Relaxed structures: Cd2SSe

In Cd2SSe, one S atom in 6 (site 2 of 2) was replaced by Cl, Te or Bi. All runs used one cell of 24 atoms, in which the atoms and the lattice relaxed.

Cd2SSe (Pmm2), relaxed in r2SCAN (VASP):
{"group": "Pmm2", "cell": {"a": 4.248, "b": 12.771, "c": 5.997}, "sites": [["Cd", "1b", 0, 0.5, 0.0117], ["Cd", "1c", 0.5, 0, 0.4878], ["Cd", "2g", 0, 0.1751, 0.9877], ["Cd", "2h", 0.5, 0.3416, 0.5116], ["S", "1d", 0.5, 0.5, 0.2509], ["S", "2g", 0, 0.341, 0.7505], ["Se", "1a", 0, 0, 0.75], ["Se", "2h", 0.5, 0.1741, 0.25]]}

Cl substituting for S (site 2 of 2) in Cd2SSe (Pmm2), 1 in 6, relaxed in r2SCAN (VASP):
{"group": "Amm2", "cell": {"a": 12.816, "b": 8.581, "c": 12.135}, "sites": [["Cd", "2a", 0, 0, 0.0069], ["Cd", "2a", 0, 0, 0.5052], ["Cd", "4c", 0.3255, 0, 0.9837], ["Cd", "4c", 0.3381, 0, 0.4952], ["Cd", "4e", 0.5, 0.2312, 0.752], ["Cd", "8f", 0.1724, 0.2485, 0.7558], ["Cl", "2b", 0.5, 0, 0.1222], ["S", "2b", 0.5, 0, 0.6206], ["S", "8f", 0.3393, 0.2475, 0.3743], ["Se", "4c", 0.1726, 0, 0.6261], ["Se", "4c", 0.1729, 0, 0.1282], ["Se", "4d", 0, 0.2493, 0.8773]]}

Cl substituting for S (site 2 of 2) in Cd2SSe (Pmm2), 1 in 6, relaxed in PBEsol (VASP):
{"group": "Amm2", "cell": {"a": 12.712, "b": 8.511, "c": 12.027}, "sites": [["Cd", "2a", 0, 0, 0.0067], ["Cd", "2a", 0, 0, 0.5047], ["Cd", "4c", 0.326, 0, 0.984], ["Cd", "4c", 0.3383, 0, 0.4952], ["Cd", "4e", 0.5, 0.2316, 0.7518], ["Cd", "8f", 0.1729, 0.2483, 0.7558], ["Cl", "2b", 0.5, 0, 0.1225], ["S", "2b", 0.5, 0, 0.6206], ["S", "8f", 0.3394, 0.2474, 0.3745], ["Se", "4c", 0.1725, 0, 0.6259], ["Se", "4c", 0.1728, 0, 0.1284], ["Se", "4d", 0, 0.2492, 0.8769]]}

Te substituting for S (site 2 of 2) in Cd2SSe (Pmm2), 1 in 6, relaxed in r2SCAN (VASP):
{"group": "Amm2", "cell": {"a": 12.879, "b": 8.582, "c": 12.112}, "sites": [["Cd", "2a", 0, 0, 0.0006], ["Cd", "2a", 0, 0, 0.5044], ["Cd", "4c", 0.3257, 0, 0.9885], ["Cd", "4c", 0.3405, 0, 0.4958], ["Cd", "4e", 0.5, 0.2331, 0.7564], ["Cd", "8f", 0.1732, 0.2495, 0.2535], ["S", "2b", 0.5, 0, 0.6243], ["S", "8f", 0.3353, 0.2488, 0.3754], ["Se", "4c", 0.1671, 0, 0.1257], ["Se", "4c", 0.1728, 0, 0.6248], ["Se", "4d", 0, 0.249, 0.374], ["Te", "2b", 0.5, 0, 0.1249]]}

Te substituting for S (site 2 of 2) in Cd2SSe (Pmm2), 1 in 6, relaxed in PBEsol (VASP):
{"group": "Amm2", "cell": {"a": 12.773, "b": 8.511, "c": 12.013}, "sites": [["Cd", "2a", 0, 0, 0.0005], ["Cd", "2a", 0, 0, 0.5043], ["Cd", "4c", 0.326, 0, 0.9883], ["Cd", "4c", 0.3406, 0, 0.4959], ["Cd", "4e", 0.5, 0.233, 0.7563], ["Cd", "8f", 0.1736, 0.2496, 0.2536], ["S", "2b", 0.5, 0, 0.6243], ["S", "8f", 0.3356, 0.2487, 0.3755], ["Se", "4c", 0.1672, 0, 0.1256], ["Se", "4c", 0.1728, 0, 0.6248], ["Se", "4d", 0, 0.2489, 0.3738], ["Te", "2b", 0.5, 0, 0.1251]]}

Bi substituting for S (site 2 of 2) in Cd2SSe (Pmm2), 1 in 6, spin-polarized, relaxed in r2SCAN (VASP):
{"group": "Amm2", "cell": {"a": 12.738, "b": 8.558, "c": 12.361}, "sites": [["Bi", "2b", 0.5, 0, 0.1252], ["Cd", "2a", 0, 0, 0.5045], ["Cd", "2a", 0, 0, 0.9996], ["Cd", "4c", 0.3254, 0, 0.9814], ["Cd", "4c", 0.3406, 0, 0.4985], ["Cd", "4e", 0.5, 0.2344, 0.7598], ["Cd", "8f", 0.1721, 0.248, 0.2522], ["S", "2b", 0.5, 0, 0.6274], ["S", "8f", 0.3326, 0.2455, 0.376], ["Se", "4c", 0.1688, 0, 0.1241], ["Se", "4c", 0.172, 0, 0.6266], ["Se", "4d", 0, 0.2481, 0.3748]]}

Bi substituting for S (site 2 of 2) in Cd2SSe (Pmm2), 1 in 6, spin-polarized, relaxed in PBEsol (VASP):
{"group": "Amm2", "cell": {"a": 12.64, "b": 8.452, "c": 12.29}, "sites": [["Bi", "2b", 0.5, 0, 0.1248], ["Cd", "2a", 0, 0, 0.5042], ["Cd", "2a", 0, 0, 0.9988], ["Cd", "4c", 0.3256, 0, 0.984], ["Cd", "4c", 0.3406, 0, 0.4979], ["Cd", "4e", 0.5, 0.2336, 0.7611], ["Cd", "8f", 0.1724, 0.2484, 0.2522], ["S", "2b", 0.5, 0, 0.6271], ["S", "8f", 0.3326, 0.2462, 0.3758], ["Se", "4c", 0.1676, 0, 0.1241], ["Se", "4c", 0.1722, 0, 0.6257], ["Se", "4d", 0, 0.248, 0.3739]]}
